Relaxed structures: ZrB2

In ZrB2, one Zr atom in 8 was replaced by Hf or Ta. All runs used one cell of 24 atoms, in which the atoms and the lattice relaxed.

Hf substituting for Zr in ZrB2 (P6/mmm), 1 in 8, relaxed in r2SCAN (VASP):
{"group": "P6/mmm", "cell": {"a": 6.326, "c": 7.086}, "sites": [["B", "4h", "1/3", "2/3", 0.2494], ["B", "12o", 0.1662, 0.3325, 0.2487], ["Hf", "1a", 0, 0, 0], ["Zr", "1b", 0, 0, 0.5], ["Zr", "3f", 0, 0.5, 0], ["Zr", "3g", 0, 0.5, 0.5]]}

Hf substituting for Zr in ZrB2 (P6/mmm), 1 in 8, relaxed in PBE (Quantum ESPRESSO):
{"group": "P6/mmm", "cell": {"a": 6.329, "c": 7.068}, "sites": [["B", "4h", "1/3", "2/3", 0.2496], ["B", "12o", 0.1664, 0.3327, 0.2491], ["Hf", "1a", 0, 0, 0], ["Zr", "1b", 0, 0, 0.5], ["Zr", "3f", 0, 0.5, 0], ["Zr", "3g", 0, 0.5, 0.5]]}

Ta substituting for Zr in ZrB2 (P6/mmm), 1 in 8, relaxed in r2SCAN (VASP):
{"group": "P6/mmm", "cell": {"a": 6.313, "c": 7.036}, "sites": [["B", "4h", "1/3", "2/3", 0.2477], ["B", "12o", 0.1656, 0.3312, 0.2473], ["Ta", "1a", 0, 0, 0], ["Zr", "1b", 0, 0, 0.5], ["Zr", "3f", 0, 0.5, 0], ["Zr", "3g", 0, 0.5, 0.5]]}

Ta substituting for Zr in ZrB2 (P6/mmm), 1 in 8, relaxed in PBE (Quantum ESPRESSO):
{"group": "P6/mmm", "cell": {"a": 6.316, "c": 7.014}, "sites": [["B", "4h", "1/3", "2/3", 0.2479], ["B", "12o", 0.1657, 0.3314, 0.2474], ["Ta", "1a", 0, 0, 0], ["Zr", "1b", 0, 0, 0.5], ["Zr", "3f", 0, 0.5, 0], ["Zr", "3g", 0, 0.5, 0.5]]}
